Crystal record: La2Hf2O5Se2 (I4/mmm)

The starting structure is a calculated one from the Open Quantum Materials Database.

Method
Our DFT code relaxed the cell in HSE06, with our DFT code's soft PAW datasets, plane waves to 420 eV, Gaussian smearing of 0.02 eV. A copy was also relaxed with r2SCAN (our DFT code), the machine-learned potential MACE-MPA-0 and r2SCAN+rVV10 (our DFT code).

Computing times, on virtual CPUs of a shared AMD EPYC server
Method | k-points | One run
HSE06 (our DFT code) | 6×6×6 | 42 s on 8 CPUs
r2SCAN (our DFT code) | 6×6×6 | 47 s on 1 CPU
r2SCAN+rVV10 (our DFT code) | 6×6×6 | 29 s on 1 CPU
HISS+SOC (our DFT code) | 3×3×3 | 3 min on 4 CPUs
MACE-MPA-0 | n/a | under 1 s on 1 CPU
One run is the wall time to compute the 11-atom cell from scratch, at fixed geometry with those k-points, plus any analysis of its bands, orbitals and charges, which differs between methods.

Structure
The crystal is tetragonal (I4/mmm). Its primitive cell in extended XYZ format, in Å:
11
Lattice="0 -4.0553 0 -4.0553 0 0 2.0276 -2.0276 -12.3672" pbc="T T T"
O 0 0 0
O -2.028 -4.055 -9.926
O 0 -2.028 -2.441
O 0 -2.028 -9.926
O -2.028 -4.055 -2.441
Se -2.028 -2.028 -7.322
Se 0 -4.055 -5.045
La -2.028 -2.028 -4.059
La 0 -4.055 -8.309
Hf -2.028 -2.028 -10.434
Hf 0 -4.055 -1.933

Hf has 5 O at 1.93 to 2.09 and 1 Se at 3.11 Å.

Properties
Property | HSE06 | r2SCAN | MACE-MPA-0 | r2SCAN+rVV10
Band gap (eV) | 2.76 | 2.27 | n/a | 2.21
Formation energy (eV/atom) | −3.251 | −3.367 | −3.249 | −3.396
Volume per atom (Å³) | 18.49 | 18.58 | 18.88 | 18.40
Bulk modulus (GPa) | n/a | n/a | 99 | n/a
Harmonic-mean electron mass (m_e) | n/a | 0.610 | n/a | 0.590
Harmonic-mean hole mass (m_e) | n/a | 0.58 | n/a | 0.57
Shear modulus (GPa) | n/a | n/a | 49 | n/a

In HSE06 the gap is direct. N12 in the program VASP disagrees on the harmonic-mean electron mass, giving 0.882 m_e.

Stability
At 0 K, PBEsol in our DFT code finds no imaginary vibration at the zone centre.